Crystal record: Ti2TaWCo8 (R3m)

The starting structure is that of TiCo2 (Fd-3m), with 1/4 of the Ti replaced by W and 1/4 of the Ti replaced by Ta in one ordered arrangement.

How was it computed?
VASP relaxed the cell in PBE, with PBE PAW potentials (Ti_sv, Co, Ta_pv, W_sv), a 450 eV cutoff, Gaussian smearing of 0.1 eV. A copy was also relaxed with the machine-learned potential SevenNet-0.

Computing times, on virtual CPUs of a shared server
Method | k-points | One run
PBE (VASP) | 8×8×8 | 3.9 min on 16 CPUs
SevenNet-0 | n/a | under 1 s on 1 CPU
One run is the wall time to compute the 12-atom cell from scratch, at fixed geometry with those k-points, plus any analysis of its bands, orbitals and charges, which differs between methods.

The spins were started parallel, and another order may lie lower. The k-mesh alone can make changes of about 3% in the density of states, so its trend here is hardly resolved.

Where are the atoms?
data_Ti2TaWCo8
_symmetry_space_group_name_H-M 'R3m'
_symmetry_Int_Tables_number 160
_cell_length_a 4.701
_cell_length_b 4.701
_cell_length_c 23.04
_cell_angle_alpha 90
_cell_angle_beta 90
_cell_angle_gamma 120
loop_
_atom_site_label
_atom_site_fract_x
_atom_site_fract_y
_atom_site_fract_z
Ti1 0 0 0.3771
Ti2 0 0 0.5034
Co1 0.3323 0.1661 0.1046
Co2 0 0 0.688
Co3 0.1664 0.3329 0.2708
Co4 0 0 0.1877
Ta1 0 0 0.9963
W1 0 0 0.8712

What does the calculation predict?
Property | Method and value
Formation energy (eV/atom) | PBE gives −0.193, SevenNet-0 gives −0.260
Spin moment per atom (μB) | PBE gives 0.18
Volume per atom (Å³) | PBE gives 12.25, SevenNet-0 gives 12.33
Bulk modulus (GPa) | SevenNet-0 gives 212

It has no band gap in PBE, and the states at the Fermi level are mainly Co d. Local-orbital PBEsol in the program CP2K has no result, as it failed a test of convergence.

What is known of its stability?
At 0 K, SevenNet-0 finds no imaginary vibration in a supercell of 48 atoms.